Relaxed structures: BiSbSe2Te

In BiSbSe2Te, a fraction x of the Se atoms was replaced by S. Every composition used one cell of 10 atoms with 4 of these sites, and the atoms and the lattice relaxed.

Bi2Sb2Se3STe2 (Pm), relaxed in PBE+D3(BJ) (VASP):
{"group": "Pm", "cell": {"a": 7.195, "b": 4.139, "c": 9.87, "beta": 104.22}, "sites": [["Bi", "1a", 0.4044, 0, 0.2196], ["Bi", "1a", 0.5896, 0, 0.7762], ["S", "1a", 0.2033, 0, 0.6437], ["Sb", "1b", 0.0979, 0.5, 0.7834], ["Sb", "1b", 0.9073, 0.5, 0.2134], ["Se", "1a", 0.8032, 0, 0.372], ["Se", "1b", 0.2797, 0.5, 0.3801], ["Se", "1b", 0.7169, 0.5, 0.6176], ["Te", "1a", 0.9983, 0, 0.9951], ["Te", "1b", 0.4993, 0.5, 0.9989]]}
